Relaxed structures: MgCuAl

In MgCuAl, every Cu atom was replaced by Zn, Ag or Au. Each began in the structure of MgCuAl, and the atoms and the lattice relaxed within its symmetry.

MgCuAl (Cmcm), relaxed in PBEsol (our DFT code):
{"group": "Cmcm", "cell": {"a": 4.045, "b": 9.435, "c": 5.084}, "sites": [["Al", "4a", 0, 0, 0], ["Cu", "4c", 0, 0.4254, 0.75], ["Mg", "4c", 0, 0.2879, 0.25]]}

MgCuAl (Cmcm), relaxed in GAM (VASP) (doubtful: it relaxed to a cell whose proportions differ from the given one's by over 8%):
{"group": "Cmcm", "cell": {"a": 4.194, "b": 8.718, "c": 5.254}, "sites": [["Al", "4a", 0, 0, 0], ["Cu", "4c", 0, 0.3973, 0.25], ["Mg", "4c", 0, 0.299, 0.75]]}

MgZnAl (Cmcm), relaxed in PBEsol (our DFT code):
{"group": "Cmcm", "cell": {"a": 4.09, "b": 9.641, "c": 5.412}, "sites": [["Al", "4a", 0, 0, 0], ["Mg", "4c", 0, 0.2951, 0.75], ["Zn", "4c", 0, 0.4034, 0.25]]}

MgAgAl (Cmcm), relaxed in PBEsol (our DFT code):
{"group": "Cmcm", "cell": {"a": 4.322, "b": 9.726, "c": 5.226}, "sites": [["Ag", "4c", 0, 0.4162, 0.75], ["Al", "4a", 0, 0, 0], ["Mg", "4c", 0, 0.2873, 0.25]]}

MgAuAl (Cmcm), relaxed in r2SCAN (our DFT code):
{"group": "Cmcm", "cell": {"a": 4.217, "b": 9.719, "c": 5.282}, "sites": [["Al", "4a", 0, 0, 0], ["Au", "4c", 0, 0.4069, 0.75], ["Mg", "4c", 0, 0.2908, 0.25]]}

MgAuAl (Cmcm), relaxed in PBEsol (our DFT code):
{"group": "Cmcm", "cell": {"a": 4.206, "b": 9.677, "c": 5.288}, "sites": [["Al", "4a", 0, 0, 0], ["Au", "4c", 0, 0.4069, 0.25], ["Mg", "4c", 0, 0.291, 0.75]]}

MgAgAl (Cmcm), held on the lattice of MgCuAl, relaxed in r2SCAN (our DFT code):
{"group": "Cmcm", "cell": {"a": 4.056, "b": 9.446, "c": 5.088}, "sites": [["Ag", "4c", 0, 0.4083, 0.75], ["Al", "4a", 0, 0, 0], ["Mg", "4c", 0, 0.2906, 0.25]]}

MgAgAl (Cmcm), held on the lattice of MgCuAl, relaxed in PBEsol (our DFT code):
{"group": "Cmcm", "cell": {"a": 4.045, "b": 9.435, "c": 5.084}, "sites": [["Ag", "4c", 0, 0.408, 0.75], ["Al", "4a", 0, 0, 0], ["Mg", "4c", 0, 0.2907, 0.25]]}

MgAgAl (Cmcm), held on the lattice of MgCuAl, relaxed in GAM (VASP) (doubtful: it relaxed to a cell whose proportions differ from the given one's by over 8%):
{"group": "Cmcm", "cell": {"a": 4.194, "b": 8.718, "c": 5.255}, "sites": [["Ag", "4c", 0, 0.3787, 0.25], ["Al", "4a", 0, 0, 0], ["Mg", "4c", 0, 0.3076, 0.75]]}
